Relaxed structures: Ga4N3P

Hydrostatic pressure was applied to Ga4N3P. The atoms and the lattice relaxed at each pressure.

Ga4N3P (R3m), relaxed in r2SCAN (VASP):
{"group": "R3m", "cell": {"a": 3.339, "c": 33.269}, "sites": [["Ga", "3a", 0, 0, 0.003], ["Ga", "3a", 0, 0, 0.2594], ["Ga", "3a", 0, 0, 0.4895], ["Ga", "3a", 0, 0, 0.7464], ["N", "3a", 0, 0, 0.431], ["N", "3a", 0, 0, 0.6877], ["N", "3a", 0, 0, 0.9441], ["P", "3a", 0, 0, 0.1889]]}

Ga4N3P (R3m), relaxed in PBEsol (VASP):
{"group": "R3m", "cell": {"a": 3.325, "c": 33.297}, "sites": [["Ga", "3a", 0, 0, 0.2538], ["Ga", "3a", 0, 0, 0.511], ["Ga", "3a", 0, 0, 0.7403], ["Ga", "3a", 0, 0, 0.9969], ["N", "3a", 0, 0, 0.0558], ["N", "3a", 0, 0, 0.3124], ["N", "3a", 0, 0, 0.5692], ["P", "3a", 0, 0, 0.8108]]}

Ga4N3P (R3m), at 2 GPa, relaxed in r2SCAN (VASP):
{"group": "R3m", "cell": {"a": 3.324, "c": 33.14}, "sites": [["Ga", "3a", 0, 0, 0.2536], ["Ga", "3a", 0, 0, 0.5105], ["Ga", "3a", 0, 0, 0.7406], ["Ga", "3a", 0, 0, 0.997], ["N", "3a", 0, 0, 0.0559], ["N", "3a", 0, 0, 0.3124], ["N", "3a", 0, 0, 0.569], ["P", "3a", 0, 0, 0.811]]}

Ga4N3P (R3m), at 2 GPa, relaxed in PBEsol (VASP):
{"group": "R3m", "cell": {"a": 3.309, "c": 33.165}, "sites": [["Ga", "3a", 0, 0, 0.0031], ["Ga", "3a", 0, 0, 0.2597], ["Ga", "3a", 0, 0, 0.489], ["Ga", "3a", 0, 0, 0.7462], ["N", "3a", 0, 0, 0.4308], ["N", "3a", 0, 0, 0.6876], ["N", "3a", 0, 0, 0.9442], ["P", "3a", 0, 0, 0.1893]]}

Ga4N3P (R3m), at 4 GPa, relaxed in r2SCAN (VASP):
{"group": "R3m", "cell": {"a": 3.309, "c": 33.017}, "sites": [["Ga", "3a", 0, 0, 0.2536], ["Ga", "3a", 0, 0, 0.5105], ["Ga", "3a", 0, 0, 0.7406], ["Ga", "3a", 0, 0, 0.997], ["N", "3a", 0, 0, 0.0559], ["N", "3a", 0, 0, 0.3124], ["N", "3a", 0, 0, 0.5691], ["P", "3a", 0, 0, 0.8109]]}

Ga4N3P (R3m), at 4 GPa, relaxed in PBEsol (VASP):
{"group": "R3m", "cell": {"a": 3.293, "c": 33.045}, "sites": [["Ga", "3a", 0, 0, 0.0031], ["Ga", "3a", 0, 0, 0.2597], ["Ga", "3a", 0, 0, 0.489], ["Ga", "3a", 0, 0, 0.7462], ["N", "3a", 0, 0, 0.4307], ["N", "3a", 0, 0, 0.6876], ["N", "3a", 0, 0, 0.9442], ["P", "3a", 0, 0, 0.1895]]}

Ga4N3P (R3m), at 6 GPa, relaxed in r2SCAN (VASP):
{"group": "R3m", "cell": {"a": 3.295, "c": 32.901}, "sites": [["Ga", "3a", 0, 0, 0.2536], ["Ga", "3a", 0, 0, 0.5105], ["Ga", "3a", 0, 0, 0.7406], ["Ga", "3a", 0, 0, 0.997], ["N", "3a", 0, 0, 0.056], ["N", "3a", 0, 0, 0.3125], ["N", "3a", 0, 0, 0.5691], ["P", "3a", 0, 0, 0.8108]]}

Ga4N3P (R3m), at 6 GPa, relaxed in PBEsol (VASP):
{"group": "R3m", "cell": {"a": 3.278, "c": 32.938}, "sites": [["Ga", "3a", 0, 0, 0.0031], ["Ga", "3a", 0, 0, 0.2598], ["Ga", "3a", 0, 0, 0.4889], ["Ga", "3a", 0, 0, 0.7462], ["N", "3a", 0, 0, 0.4307], ["N", "3a", 0, 0, 0.6875], ["N", "3a", 0, 0, 0.9442], ["P", "3a", 0, 0, 0.1896]]}

Ga4N3P (R3m), at 8 GPa, relaxed in r2SCAN (VASP):
{"group": "R3m", "cell": {"a": 3.282, "c": 32.791}, "sites": [["Ga", "3a", 0, 0, 0.2536], ["Ga", "3a", 0, 0, 0.5106], ["Ga", "3a", 0, 0, 0.7406], ["Ga", "3a", 0, 0, 0.997], ["N", "3a", 0, 0, 0.056], ["N", "3a", 0, 0, 0.3125], ["N", "3a", 0, 0, 0.5692], ["P", "3a", 0, 0, 0.8107]]}

Ga4N3P (R3m), at 8 GPa, relaxed in PBEsol (VASP):
{"group": "R3m", "cell": {"a": 3.263, "c": 32.84}, "sites": [["Ga", "3a", 0, 0, 0.2538], ["Ga", "3a", 0, 0, 0.5112], ["Ga", "3a", 0, 0, 0.7402], ["Ga", "3a", 0, 0, 0.9969], ["N", "3a", 0, 0, 0.0558], ["N", "3a", 0, 0, 0.3125], ["N", "3a", 0, 0, 0.5694], ["P", "3a", 0, 0, 0.8102]]}
